Cr2ZnB (P63/mmc)

Cr2ZnB was derived from Cr2AlC (P63/mmc) by replacing C by B, then replacing Al by Zn.

The geometry is from r2SCAN (500 eV cutoff) under symmetry constraints. Values from the hybrid HSE06, PBEsol and the machine-learned potential PET-OMat-S follow a separate relaxation.

Computing times, on virtual CPUs of a shared AMD EPYC server
Method | k-points | One run
r2SCAN | 15×15×3 | 31 s on 1 CPU
PBEsol | 15×15×3 | 19 s on 1 CPU
r2SCAN (second run) | 15×15×3 | 79 s on 1 CPU
HSE06 | 12×12×3 | 26 s on 6 CPUs
PET-OMat-S | n/a | under 1 s on 1 CPU
One run is the wall time to compute the 8-atom cell from scratch, at fixed geometry with those k-points, plus any analysis of its bands, orbitals and charges, which differs between methods.

The properties listed below are for a state with no moment on Cr. HSE06 tends to make a metal's bands too wide and its moments too large, so a GGA is often nearer to measurement. The density of states is a broadened average over interpolated bands, and can be 20% or more from the value at the Fermi level itself.

Hexagonal, P63/mmc (No. 194), with a = 2.869 Å, c = 12.654 Å
B 2a (0, 0, 0)
Zn 2c (1/3, 2/3, 1/4)
Cr 4f (2/3, 1/3, 0.0861)

At 0 K, r2SCAN finds no imaginary vibration at the zone centre. In r2SCAN it is unstable against its elements.

Property | r2SCAN | HSE06 | PBEsol | PET-OMat-S
Formation energy (eV/atom) | 0.208 | 0.640 | 0.052 | 0.058
Volume per atom (Å³) | 11.27 | 11.18 | 11.11 | 11.43
Bulk modulus (GPa) | n/a | 175 | 172 | 153
Density of states at E_F (states/eV per atom) | 0.93 | 0.56 | 0.94 | n/a
Shear modulus (GPa) | n/a | 108 | 104 | 88
Debye temperature from elasticity (K) | n/a | 594 | 581 | 538
Highest phonon at Γ (cm⁻¹) | 753 | 756 | 766 | 724

It has no band gap in r2SCAN, and the states at the Fermi level are mainly Cr d. It has none in HSE06 either.